Relaxed structures: LiTi3O6

One point defect at a time was put into LiTi3O6: Ti-on-Li antisite; Ti vacancy (site 2 of 3); Ti vacancy (site 3 of 3). The perfect cell has 40 atoms. Its lattice was held, and the atoms relaxed.

LiTi3O6 (R3), spin-polarized, relaxed in r2SCAN:
{"group": "R3", "cell": {"a": 5.046, "c": 13.673}, "sites": [["Li", "3a", 0, 0, 0.0006], ["O", "9b", 0.0056, 0.6841, 0.8837], ["O", "9b", 0.018, 0.3818, 0.0546], ["Ti", "3a", 0, 0, 0.2868], ["Ti", "3a", 0, 0, 0.4894], ["Ti", "3a", 0, 0, 0.7848]]}

LiTi3O6 (R3), spin-polarized, relaxed in PBEsol:
{"group": "R3", "cell": {"a": 5.026, "c": 13.647}, "sites": [["Li", "3a", 0, 0, 0.0005], ["O", "9b", 0.0062, 0.6853, 0.8839], ["O", "9b", 0.02, 0.3836, 0.0545], ["Ti", "3a", 0, 0, 0.2864], ["Ti", "3a", 0, 0, 0.4897], ["Ti", "3a", 0, 0, 0.7851]]}

A neutral Ti-on-Li antisite in LiTi3O6 (R3), 40-atom cell, spin-polarized, relaxed in r2SCAN:
{"group": "R3", "cell": {"a": 10.091, "c": 13.673}, "sites": [["Li", "9b", 0.0017, 0.5017, 0.0007], ["O", "9b", 0.0013, 0.1559, 0.8875], ["O", "9b", 0.0085, 0.6705, 0.2178], ["O", "9b", 0.0094, 0.1721, 0.2168], ["O", "9b", 0.0214, 0.844, 0.7201], ["O", "9b", 0.0221, 0.3442, 0.7237], ["O", "9b", 0.1599, 0.1439, 0.3871], ["O", "9b", 0.1612, 0.6752, 0.7203], ["O", "9b", 0.1655, 0.4902, 0.2169], ["Ti", "3a", 0, 0, 0.2873], ["Ti", "3a", 0, 0, 0.4858], ["Ti", "3a", 0, 0, 0.7831], ["Ti", "3a", 0, 0, 0.9859], ["Ti", "9b", 0.0052, 0.5021, 0.2882], ["Ti", "9b", 0.165, 0.8308, 0.821], ["Ti", "9b", 0.1656, 0.3357, 0.1215]]}

A neutral Ti-on-Li antisite in LiTi3O6 (R3), 40-atom cell, spin-polarized, relaxed in PBEsol (doubtful):
{"group": "R3", "cell": {"a": 10.052, "c": 13.647}, "sites": [["Li", "9b", 0.0014, 0.5018, 0], ["O", "9b", 0.0017, 0.1553, 0.8879], ["O", "9b", 0.009, 0.1716, 0.2168], ["O", "9b", 0.009, 0.671, 0.2181], ["O", "9b", 0.0219, 0.8441, 0.7199], ["O", "9b", 0.0222, 0.3439, 0.7235], ["O", "9b", 0.1597, 0.1436, 0.3866], ["O", "9b", 0.1624, 0.6759, 0.7204], ["O", "9b", 0.1655, 0.4901, 0.2172], ["Ti", "3a", 0, 0, 0.2875], ["Ti", "3a", 0, 0, 0.485], ["Ti", "3a", 0, 0, 0.7833], ["Ti", "3a", 0, 0, 0.9863], ["Ti", "9b", 0.0047, 0.5014, 0.2881], ["Ti", "9b", 0.165, 0.8309, 0.821], ["Ti", "9b", 0.1656, 0.3362, 0.1219]]}

A neutral Ti vacancy (site 2 of 3) in LiTi3O6 (R3), 40-atom cell, spin-polarized, relaxed in r2SCAN:
{"group": "R3", "cell": {"a": 10.091, "c": 13.673}, "sites": [["Li", "3a", 0, 0, 0.0135], ["Li", "9b", 0.1689, 0.3406, 0.3331], ["O", "9b", 0.0001, 0.6755, 0.5478], ["O", "9b", 0.0002, 0.1609, 0.882], ["O", "9b", 0.0031, 0.1647, 0.2184], ["O", "9b", 0.03, 0.355, 0.723], ["O", "9b", 0.0311, 0.8544, 0.7192], ["O", "9b", 0.1441, 0.4676, 0.2201], ["O", "9b", 0.1475, 0.6761, 0.7267], ["O", "9b", 0.1629, 0.1515, 0.3787], ["Ti", "3a", 0, 0, 0.3015], ["Ti", "3a", 0, 0, 0.7822], ["Ti", "9b", 0.0063, 0.4949, 0.2808], ["Ti", "9b", 0.1719, 0.8201, 0.1177], ["Ti", "9b", 0.1721, 0.3452, 0.8257]]}

A neutral Ti vacancy (site 2 of 3) in LiTi3O6 (R3), 40-atom cell, spin-polarized, relaxed in PBEsol:
{"group": "R3", "cell": {"a": 10.052, "c": 13.647}, "sites": [["Li", "3a", 0, 0, 0.0133], ["Li", "9b", 0.1682, 0.3401, 0.3332], ["O", "9b", 0.0001, 0.6751, 0.5479], ["O", "9b", 0.0001, 0.1606, 0.8819], ["O", "9b", 0.0042, 0.1653, 0.2179], ["O", "9b", 0.03, 0.3552, 0.7228], ["O", "9b", 0.0315, 0.8548, 0.7191], ["O", "9b", 0.1442, 0.4675, 0.2201], ["O", "9b", 0.1477, 0.6764, 0.7264], ["O", "9b", 0.1631, 0.1511, 0.3785], ["Ti", "3a", 0, 0, 0.3014], ["Ti", "3a", 0, 0, 0.7832], ["Ti", "9b", 0.0064, 0.4954, 0.2815], ["Ti", "9b", 0.1716, 0.8205, 0.118], ["Ti", "9b", 0.1717, 0.345, 0.8257]]}

A neutral Ti vacancy (site 3 of 3) in LiTi3O6 (R3), 40-atom cell, spin-polarized, relaxed in r2SCAN:
{"group": "R3", "cell": {"a": 10.091, "c": 13.673}, "sites": [["Li", "3a", 0, 0, 0.0027], ["Li", "9b", 0.0239, 0.5116, 0.9972], ["O", "9b", 0.0046, 0.1714, 0.5477], ["O", "9b", 0.0062, 0.6724, 0.2211], ["O", "9b", 0.0101, 0.198, 0.2177], ["O", "9b", 0.0269, 0.8503, 0.7208], ["O", "9b", 0.0304, 0.3495, 0.7193], ["O", "9b", 0.1539, 0.6786, 0.727], ["O", "9b", 0.1632, 0.0078, 0.8826], ["O", "9b", 0.1681, 0.1482, 0.3948], ["Ti", "3a", 0, 0, 0.4605], ["Ti", "3a", 0, 0, 0.7807], ["Ti", "9b", 0.0082, 0.5011, 0.7856], ["Ti", "9b", 0.0111, 0.504, 0.2821], ["Ti", "9b", 0.165, 0.3377, 0.8296]]}

A neutral Ti vacancy (site 3 of 3) in LiTi3O6 (R3), 40-atom cell, spin-polarized, relaxed in PBEsol:
{"group": "R3", "cell": {"a": 10.052, "c": 13.647}, "sites": [["Li", "3a", 0, 0, 0.0026], ["Li", "9b", 0.0218, 0.5108, 0.9974], ["O", "9b", 0.0038, 0.171, 0.5478], ["O", "9b", 0.0063, 0.6722, 0.2209], ["O", "9b", 0.0102, 0.198, 0.218], ["O", "9b", 0.0271, 0.8505, 0.7206], ["O", "9b", 0.0304, 0.3497, 0.7191], ["O", "9b", 0.1537, 0.6789, 0.7267], ["O", "9b", 0.163, 0.008, 0.8824], ["O", "9b", 0.1679, 0.1486, 0.3947], ["Ti", "3a", 0, 0, 0.461], ["Ti", "3a", 0, 0, 0.7813], ["Ti", "9b", 0.0077, 0.5009, 0.786], ["Ti", "9b", 0.0108, 0.5038, 0.2824], ["Ti", "9b", 0.1651, 0.3377, 0.8292]]}
